Relaxed structures: BaNi4O8

The amount of W in BaNi4O8 was varied, by putting it in place of one Ni atom (site 1 of 2) in cells of 52 and 13 atoms. In each cell the atoms and the lattice relaxed.

BaNi4O8 (R-3m), spin-polarized, relaxed in r2SCAN+rVV10 (our DFT code):
{"group": "R-3m", "cell": {"a": 5.651, "c": 18.931}, "sites": [["Ba", "3a", 0, 0, 0], ["Ni", "3b", 0, 0, 0.5], ["Ni", "9d", 0, 0.5, 0.5], ["O", "6c", 0, 0, 0.2177], ["O", "18h", 0.017, 0.5085, 0.7818]]}

BaNi4O8 (R-3m), spin-polarized, relaxed in MS1 (VASP):
{"group": "R-3m", "cell": {"a": 5.698, "c": 19.093}, "sites": [["Ba", "3a", 0, 0, 0], ["Ni", "3b", 0, 0, 0.5], ["Ni", "9d", 0, 0.5, 0.5], ["O", "6c", 0, 0, 0.2172], ["O", "18h", 0.0179, 0.509, 0.7817]]}

W substituting for Ni (site 1 of 2) in BaNi4O8 (R-3m), 6.25% W, spin-polarized, relaxed in r2SCAN (our DFT code):
{"group": "R3", "cell": {"a": 11.406, "c": 18.858}, "sites": [["Ba", "3a", 0, 0, 0.0007], ["Ba", "9b", 0.0007, 0.5011, 0.001], ["Ni", "9b", 0.0001, 0.4997, 0.5006], ["Ni", "9b", 0.0072, 0.2588, 0.5022], ["Ni", "9b", 0.078, 0.1636, 0.1688], ["Ni", "9b", 0.0811, 0.6738, 0.1661], ["Ni", "9b", 0.1635, 0.0858, 0.8325], ["O", "3a", 0, 0, 0.2192], ["O", "3a", 0, 0, 0.782], ["O", "9b", 0.0058, 0.4954, 0.7862], ["O", "9b", 0.0071, 0.7585, 0.2194], ["O", "9b", 0.0107, 0.7648, 0.7799], ["O", "9b", 0.0623, 0.9028, 0.444], ["O", "9b", 0.0755, 0.1591, 0.885], ["O", "9b", 0.0924, 0.418, 0.4486], ["O", "9b", 0.0978, 0.421, 0.888], ["O", "9b", 0.1592, 0.0832, 0.1163], ["O", "9b", 0.1598, 0.0631, 0.5588], ["O", "9b", 0.1611, 0.8216, 0.5487], ["W", "3a", 0, 0, 0.502]]}

W substituting for Ni (site 1 of 2) in BaNi4O8 (R-3m), 6.25% W, spin-polarized, relaxed in PBEsol (our DFT code):
{"group": "R3", "cell": {"a": 11.414, "c": 18.511}, "sites": [["Ba", "3a", 0, 0, 0.5001], ["Ba", "9b", 0.0002, 0.4999, 0.5002], ["Ni", "9b", 0, 0.5, 0.0001], ["Ni", "9b", 0.006, 0.257, 0.0017], ["Ni", "9b", 0.0787, 0.164, 0.6684], ["Ni", "9b", 0.0823, 0.6727, 0.6653], ["Ni", "9b", 0.164, 0.0853, 0.3318], ["O", "3a", 0, 0, 0.281], ["O", "3a", 0, 0, 0.7192], ["O", "9b", 0.0032, 0.7532, 0.7185], ["O", "9b", 0.0037, 0.4945, 0.2861], ["O", "9b", 0.0099, 0.7638, 0.2783], ["O", "9b", 0.0625, 0.9033, 0.941], ["O", "9b", 0.0768, 0.1608, 0.385], ["O", "9b", 0.0866, 0.4167, 0.9485], ["O", "9b", 0.0972, 0.4206, 0.3886], ["O", "9b", 0.1593, 0.0626, 0.0594], ["O", "9b", 0.1609, 0.0841, 0.6152], ["O", "9b", 0.1612, 0.8241, 0.0476], ["W", "3a", 0, 0, 0.0003]]}

W substituting for Ni (site 1 of 2) in BaNi4O8 (R-3m), 6.25% W, spin-polarized, relaxed in r2SCAN+rVV10 (our DFT code):
{"group": "R3", "cell": {"a": 11.369, "c": 18.753}, "sites": [["Ba", "3a", 0, 0, 0.4997], ["Ba", "9b", 0.0013, 0.5009, 0.5003], ["Ni", "9b", 0.0072, 0.2589, 0.0016], ["Ni", "9b", 0.078, 0.1637, 0.6681], ["Ni", "9b", 0.0812, 0.6738, 0.6655], ["Ni", "9b", 0.1636, 0.0858, 0.3318], ["Ni", "9b", 0.1665, 0.3334, 0.3332], ["O", "3a", 0, 0, 0.2807], ["O", "3a", 0, 0, 0.719], ["O", "9b", 0.0056, 0.4952, 0.285], ["O", "9b", 0.0069, 0.7583, 0.719], ["O", "9b", 0.0107, 0.7646, 0.2788], ["O", "9b", 0.0625, 0.9029, 0.943], ["O", "9b", 0.0757, 0.1594, 0.3845], ["O", "9b", 0.092, 0.4179, 0.9476], ["O", "9b", 0.098, 0.421, 0.3878], ["O", "9b", 0.1594, 0.0834, 0.6152], ["O", "9b", 0.1601, 0.0631, 0.0586], ["O", "9b", 0.1612, 0.8215, 0.0486], ["W", "3a", 0, 0, 0.0014]]}

W substituting for Ni (site 1 of 2) in BaNi4O8 (R-3m), 25% W, spin-polarized, relaxed in r2SCAN (our DFT code):
{"group": "R-3m", "cell": {"a": 5.857, "c": 18.75}, "sites": [["Ba", "3a", 0, 0, 0], ["Ni", "9d", 0, 0.5, 0.5], ["O", "6c", 0, 0, 0.2114], ["O", "18h", 0.0187, 0.5093, 0.2244], ["W", "3b", 0, 0, 0.5]]}

W substituting for Ni (site 1 of 2) in BaNi4O8 (R-3m), 25% W, spin-polarized, relaxed in PBEsol (our DFT code):
{"group": "R-3m", "cell": {"a": 5.824, "c": 18.574}, "sites": [["Ba", "3a", 0, 0, 0], ["Ni", "9d", 0, 0.5, 0.5], ["O", "6c", 0, 0, 0.2109], ["O", "18h", 0.0173, 0.5087, 0.2256], ["W", "3b", 0, 0, 0.5]]}

W substituting for Ni (site 1 of 2) in BaNi4O8 (R-3m), 25% W, spin-polarized, relaxed in PBEsol+U (VASP):
{"group": "R-3m", "cell": {"a": 5.815, "c": 18.6}, "sites": [["Ba", "3a", 0, 0, 0], ["Ni", "9d", 0, 0.5, 0.5], ["O", "6c", 0, 0, 0.2125], ["O", "18h", 0.0151, 0.5076, 0.2248], ["W", "3b", 0, 0, 0.5]]}

W substituting for Ni (site 1 of 2) in BaNi4O8 (R-3m), 25% W, spin-polarized, relaxed in r2SCAN+rVV10 (our DFT code):
{"group": "R-3m", "cell": {"a": 5.838, "c": 18.633}, "sites": [["Ba", "3a", 0, 0, 0], ["Ni", "9d", 0, 0.5, 0.5], ["O", "6c", 0, 0, 0.2121], ["O", "18h", 0.0182, 0.5091, 0.2248], ["W", "3b", 0, 0, 0.5]]}

W substituting for Ni (site 1 of 2) in BaNi4O8 (R-3m), 25% W, spin-polarized, relaxed in MS1 (VASP):
{"group": "R-3m", "cell": {"a": 5.885, "c": 18.792}, "sites": [["Ba", "3a", 0, 0, 0], ["Ni", "9d", 0, 0.5, 0.5], ["O", "6c", 0, 0, 0.212], ["O", "18h", 0.0181, 0.5091, 0.2246], ["W", "3b", 0, 0, 0.5]]}
